Relaxed structures: InSbSe

Sheets with different numbers of (100) layers were taken from layered InSbSe, stacked as in the bulk. Indices refer to the conventional cell of the ordered crystal (Cm). Each sheet stands free in vacuum, and its atoms and in-plane lattice relaxed.

A sheet of InSbSe (Cm), 1 layer, relaxed in HSE06+D3 (VASP):
6
Lattice="4.0643 0 0 0 6.8551 0 0 0 17.3588" pbc="T T F"
Se 0 4.677 6.571
Se 2.032 1.248 6.942
In 2.032 3.681 7.936
In 0 0.002 8.064
Sb 2.032 4.246 10.708
Sb 0 6.227 10.798

A sheet of InSbSe (Cm), 1 layer, relaxed in rev-vdW-DF2 (VASP):
6
Lattice="4.0842 0 0 0 6.8616 0 0 0 17.3588" pbc="T T F"
Se 0 4.678 6.547
Se 2.042 1.244 6.883
In 2.042 3.677 7.945
In 0 0.008 8.065
Sb 2.042 4.234 10.748
Sb 0 6.258 10.832

A sheet of InSbSe (Cm), 1 layer, relaxed in r2SCAN+D3(BJ) (VASP):
6
Lattice="4.0674 0 0 0 6.826 0 0 0 17.3588" pbc="T T F"
Se 0 4.652 6.568
Se 2.034 1.237 6.918
In 2.034 3.66 7.941
In 0 0.007 8.064
Sb 2.034 4.22 10.721
Sb 0 6.219 10.808

A sheet of InSbSe (Cm), 2 layers, relaxed in HSE06+D3 (VASP):
12
Lattice="4.0637 0 0 0 6.8536 0 0 0 24.5692" pbc="T T F"
Se 0 4.68 6.472
Se 2.032 1.258 6.845
In 2.032 3.69 7.842
In 0 0.008 7.962
Sb 2.032 4.247 10.614
Sb 0 6.228 10.694
Se 2.032 1.106 13.871
Se 0 4.525 14.263
In 0 0.113 15.237
In 2.032 3.275 15.379
Sb 0 0.663 18.012
Sb 2.032 2.644 18.111

A sheet of InSbSe (Cm), 2 layers, relaxed in rev-vdW-DF2 (VASP):
12
Lattice="4.0887 0 0 0 6.8576 0 0 0 24.5692" pbc="T T F"
Se 0 4.68 6.524
Se 2.044 1.259 6.857
In 2.044 3.688 7.929
In 0 0.021 8.032
Sb 2.044 4.24 10.739
Sb 0 6.271 10.804
Se 2.044 1.113 13.754
Se 0 4.514 14.133
In 0 0.111 15.156
In 2.044 3.282 15.319
Sb 0 0.629 17.97
Sb 2.044 2.65 18.084

A sheet of InSbSe (Cm), 2 layers, relaxed in r2SCAN+D3(BJ) (VASP):
12
Lattice="4.0683 0 0 0 6.8216 0 0 0 24.5692" pbc="T T F"
Se 0 4.655 6.512
Se 2.034 1.25 6.863
In 2.034 3.67 7.891
In 0 0.017 8.003
Sb 2.034 4.225 10.674
Sb 0 6.225 10.746
Se 2.034 1.105 13.816
Se 0 4.494 14.202
In 0 0.112 15.187
In 2.034 3.265 15.347
Sb 0 0.636 17.974
Sb 2.034 2.633 18.087
